Relaxed structures: Li2AgBiCl6

One point defect at a time was put into Li2AgBiCl6: Bi-on-Li antisite (site 2 of 2); Cl vacancy (site 1 of 2); Li interstitial. The perfect cell has 30 atoms. Its lattice was held, and the atoms relaxed.

Li2AgBiCl6 (R3), relaxed in PBEsol:
{"group": "R3", "cell": {"a": 6.594, "c": 17.897}, "sites": [["Ag", "3a", 0, 0, 0.8006], ["Bi", "3a", 0, 0, 0.3135], ["Cl", "9b", 0.0386, 0.6971, 0.0787], ["Cl", "9b", 0.041, 0.348, 0.5773], ["Li", "3a", 0, 0, 0.0006], ["Li", "3a", 0, 0, 0.5115]]}

Li2AgBiCl6 (R3), relaxed in HSE06:
{"group": "R3", "cell": {"a": 6.714, "c": 18.222}, "sites": [["Ag", "3a", 0, 0, 0.2015], ["Bi", "3a", 0, 0, 0.6847], ["Cl", "9b", 0.0101, 0.633, 0.2576], ["Cl", "9b", 0.0133, 0.3699, 0.7555], ["Li", "3a", 0, 0, 0.0015], ["Li", "3a", 0, 0, 0.4789]]}

A neutral Bi-on-Li antisite (site 2 of 2) in Li2AgBiCl6 (R3), 30-atom cell, relaxed in r2SCAN:
30
Lattice="-3.3365 5.7791 0 3.3365 5.7791 0 0 0 -18.0567" pbc="T T T"
Cl 0.816 1.959 -16.586
Cl -2.048 4.093 -16.586
Cl 1.232 5.506 -16.586
Ag 0 7.705 -15.858
Li 0 3.853 -14.936
Cl -0.682 5.833 -13.633
Cl 1.962 8.051 -13.633
Cl -1.28 9.232 -13.633
Bi 0 0 -13.548
Li 0 7.705 -12.015
Cl 0.72 5.862 -10.586
Cl -1.956 8.003 -10.586
Cl 1.236 9.251 -10.586
Bi 0 0 -10.389
Ag 0 3.853 -8.964
Cl -0.894 1.908 -7.33
Cl 2.131 4.05 -7.33
Cl -1.237 5.599 -7.33
Bi 0 7.705 -6.231
Li 0 3.853 -5.76
Cl 0.809 5.817 -4.367
Cl -2.039 7.949 -4.367
Cl 1.231 9.35 -4.367
Ag 0 0 -3.946
Li 0 7.705 -2.7
Cl -1.285 5.936 -1.489
Cl 2.175 7.477 -1.489
Cl -0.89 9.703 -1.489
Bi 0 3.853 -0.379
Li 0 0 -0.019

A neutral Bi-on-Li antisite (site 2 of 2) in Li2AgBiCl6 (R3), 30-atom cell, relaxed in PBEsol:
30
Lattice="-3.2969 5.7105 0 3.2969 5.7105 0 0 0 -17.8973" pbc="T T T"
Cl 0.829 1.923 -16.419
Cl -2.046 4.031 -16.419
Cl 1.217 5.467 -16.419
Ag 0 7.614 -15.674
Li 0 3.807 -14.83
Cl -0.656 5.765 -13.509
Cl 1.929 7.971 -13.509
Cl -1.274 9.106 -13.509
Bi 0 0 -13.429
Li 0 7.614 -11.914
Cl 0.692 5.789 -10.477
Cl -1.926 7.928 -10.477
Cl 1.235 9.125 -10.477
Bi 0 0 -10.277
Ag 0 3.807 -8.884
Cl -0.863 1.881 -7.283
Cl 2.099 4.022 -7.283
Cl -1.236 5.517 -7.283
Bi 0 7.614 -6.187
Li 0 3.807 -5.753
Cl 0.82 5.746 -4.329
Cl -2.028 7.838 -4.329
Cl 1.208 9.258 -4.329
Ag 0 0 -3.889
Li 0 7.614 -2.701
Cl -1.283 5.857 -1.495
Cl 2.163 7.381 -1.495
Cl -0.88 9.604 -1.495
Bi 0 3.807 -0.363
Li 0 0 -0.011

A neutral Cl vacancy (site 1 of 2) in Li2AgBiCl6 (R3), 30-atom cell, spin-polarized, relaxed in r2SCAN:
29
Lattice="-3.3365 5.7791 0 3.3365 5.7791 0 0 0 -18.0567" pbc="T T T"
Li -3.291 5.818 -18.042
Cl 0.879 1.99 -16.65
Cl -2.048 4.003 -16.747
Cl 1.261 5.584 -16.674
Ag -0.045 7.678 -15.56
Li -0.363 3.636 -14.723
Cl -1.163 5.684 -13.777
Cl 1.719 3.396 -13.494
Cl 1.606 7.97 -13.497
Bi -0.173 11.105 -12.37
Li -0.318 7.277 -12.254
Cl 1.067 5.883 -10.686
Cl -2.261 7.177 -10.615
Ag 0.341 3.707 -9.667
Li -3.124 6.064 -8.6
Cl -0.798 2.244 -7.723
Cl 2.316 4.153 -7.726
Cl -0.988 5.686 -7.609
Bi 0.115 7.845 -6.349
Li 0.076 4.029 -5.997
Cl 1.003 5.946 -4.653
Cl -1.976 8.024 -4.704
Cl -2.015 3.741 -4.613
Ag -3.206 5.884 -3.568
Li 0.119 7.763 -2.64
Cl -1.181 5.994 -1.614
Cl 2.292 7.524 -1.646
Cl -0.826 9.757 -1.642
Bi 0.088 3.908 -0.322

A neutral Cl vacancy (site 1 of 2) in Li2AgBiCl6 (R3), 30-atom cell, spin-polarized, relaxed in PBEsol:
29
Lattice="-3.2969 5.7105 0 3.2969 5.7105 0 0 0 -17.8973" pbc="T T T"
Li -3.267 5.729 -17.876
Cl -2.052 3.932 -16.563
Cl 0.9 1.954 -16.482
Cl 1.216 5.518 -16.508
Ag 0.009 7.581 -15.391
Li -0.231 3.57 -14.663
Cl -1.027 5.602 -13.631
Cl 1.86 3.361 -13.427
Cl 1.734 7.819 -13.393
Bi -0.05 11.016 -12.259
Li -0.198 7.24 -12.135
Cl 1.161 5.812 -10.528
Cl -2.162 7.181 -10.541
Ag 0.378 3.691 -9.52
Li 0.072 0.302 -8.645
Cl -0.876 2.268 -7.717
Cl -1.081 5.631 -7.567
Cl 2.181 4.157 -7.544
Bi 0.037 7.741 -6.295
Li 0.011 3.982 -5.966
Cl 1.256 2.179 -4.644
Cl -2.059 3.699 -4.55
Cl 0.933 5.873 -4.578
Ag -3.228 5.793 -3.521
Li 0.081 7.641 -2.69
Cl -1.219 5.897 -1.604
Cl 2.234 7.402 -1.628
Cl -0.841 9.628 -1.636
Bi 0.059 3.84 -0.325

A neutral Cl vacancy (site 1 of 2) in Li2AgBiCl6 (R3), 30-atom cell, spin-polarized, relaxed in HSE06:
29
Lattice="-3.3571 5.8147 0 3.3571 5.8147 0 0 0 -18.2225" pbc="T T T"
Cl 1.001 1.921 -16.912
Cl -1.897 3.97 -16.934
Cl 1.415 5.558 -16.89
Ag -0.036 7.577 -15.823
Li -0.678 3.683 -14.702
Cl -1.524 5.701 -13.917
Cl 1.291 7.969 -13.657
Cl 1.419 3.4 -13.575
Bi 2.856 5.317 -12.462
Li -0.642 7.256 -12.425
Cl 0.787 5.881 -10.841
Cl -2.49 7.094 -10.696
Ag 0.449 3.651 -9.763
Li -3.015 6.166 -8.521
Cl -0.894 10.031 -7.893
Cl -0.686 2.335 -7.704
Cl -0.874 5.856 -7.607
Bi 0.22 8.011 -6.37
Li 0.143 4.168 -6.022
Cl -1.867 8.208 -4.759
Cl -1.913 3.881 -4.668
Cl 1.119 6.094 -4.728
Ag -3.099 6.017 -3.65
Li 0.23 7.772 -2.5
Cl -0.919 1.733 -1.688
Cl -1.061 5.974 -1.633
Cl -0.707 9.79 -1.641
Bi 0.23 3.888 -0.322
Li -3.174 5.801 -0.061

A neutral Li interstitial in Li2AgBiCl6 (R3), 30-atom cell, spin-polarized, relaxed in r2SCAN:
31
Lattice="-3.3365 5.7791 0 3.3365 5.7791 0 0 0 -18.0567" pbc="T T T"
Li -0.001 0.124 -17.902
Cl 0.822 2.087 -16.542
Cl -2.049 4.209 -16.542
Cl 1.224 5.635 -16.542
Ag -0.001 7.83 -15.823
Li 0 3.977 -14.816
Cl -0.885 5.982 -13.627
Cl 2.042 7.987 -13.627
Cl -1.158 9.52 -13.627
Bi 0 0.124 -12.48
Li 0 7.83 -12.071
Cl 1.286 6.102 -10.656
Cl -2.139 7.581 -10.656
Cl 0.854 9.807 -10.656
Ag 0 3.977 -9.679
Li 0.001 0.124 -9.072
Cl -0.66 2.033 -7.607
Cl 2.015 4.376 -7.608
Cl -1.352 5.521 -7.607
Bi 0.001 7.829 -7.289
Li 0.001 0.124 -5.914
Li 0 3.977 -5.235
Cl 1.117 6.002 -4.672
Cl -2.141 7.777 -4.671
Cl 1.026 9.711 -4.671
Li 0.001 7.83 -3.374
Ag 0 0.125 -3.099
Cl -1.188 6.099 -1.471
Cl 2.091 7.667 -1.471
Cl -0.906 9.724 -1.471
Bi -0.001 3.977 -0.307

A neutral Li interstitial in Li2AgBiCl6 (R3), 30-atom cell, spin-polarized, relaxed in PBEsol:
31
Lattice="-3.2969 5.7105 0 3.2969 5.7105 0 0 0 -17.8973" pbc="T T T"
Li -0.001 0.123 -17.796
Cl 0.842 2.064 -16.405
Cl -2.038 4.133 -16.405
Cl 1.194 5.592 -16.405
Ag -0.001 7.737 -15.611
Li 0 3.93 -14.718
Cl -0.871 5.924 -13.513
Cl 2.006 7.889 -13.513
Cl -1.135 9.398 -13.512
Bi 0 0.123 -12.338
Li 0 7.737 -11.938
Cl 1.254 6.019 -10.519
Cl -2.114 7.511 -10.519
Cl 0.862 9.681 -10.52
Ag 0.001 3.93 -9.58
Li 0.001 0.123 -8.975
Cl -0.635 2.031 -7.508
Cl 1.963 4.328 -7.508
Cl -1.326 5.43 -7.507
Bi 0 7.737 -7.086
Li 0 0.123 -5.88
Li -0.001 3.929 -5.407
Cl 1.099 5.941 -4.651
Cl -2.105 7.684 -4.65
Cl 1.007 9.586 -4.649
Li 0 7.737 -3.293
Ag -0.001 0.123 -3.113
Cl -1.196 6.039 -1.49
Cl 2.067 7.55 -1.489
Cl -0.873 9.621 -1.489
Bi -0.001 3.93 -0.319

A neutral Li interstitial in Li2AgBiCl6 (R3), 30-atom cell, spin-polarized, relaxed in HSE06:
31
Lattice="-3.3571 5.8147 0 3.3571 5.8147 0 0 0 -18.2225" pbc="T T T"
Li -0.002 0.124 -18.047
Cl 0.817 2.104 -16.673
Cl -2.055 4.24 -16.673
Cl 1.23 5.66 -16.674
Ag -0.002 7.878 -16.143
Li 0 4.001 -14.867
Cl -0.915 6.015 -13.725
Cl 2.071 8.016 -13.725
Cl -1.155 9.601 -13.726
Bi 0.001 0.125 -12.574
Li 0.001 7.878 -12.237
Cl 1.309 6.139 -10.763
Cl -2.159 7.615 -10.764
Cl 0.853 9.88 -10.763
Ag 0.001 4.001 -9.83
Li 0.002 0.125 -9.156
Cl -0.695 2.019 -7.697
Cl 2.065 4.39 -7.696
Cl -1.368 5.595 -7.696
Bi 0.001 7.878 -7.428
Li 0.001 0.126 -5.982
Li 0 4.004 -5.083
Cl 1.138 6.034 -4.718
Cl -2.166 7.813 -4.718
Cl 1.03 9.787 -4.717
Li 0.003 7.877 -3.573
Ag 0.001 0.126 -3.104
Cl 2.147 7.737 -1.451
Cl -1.199 6.089 -1.446
Cl -0.954 9.811 -1.449
Bi -0.002 4.001 -0.261
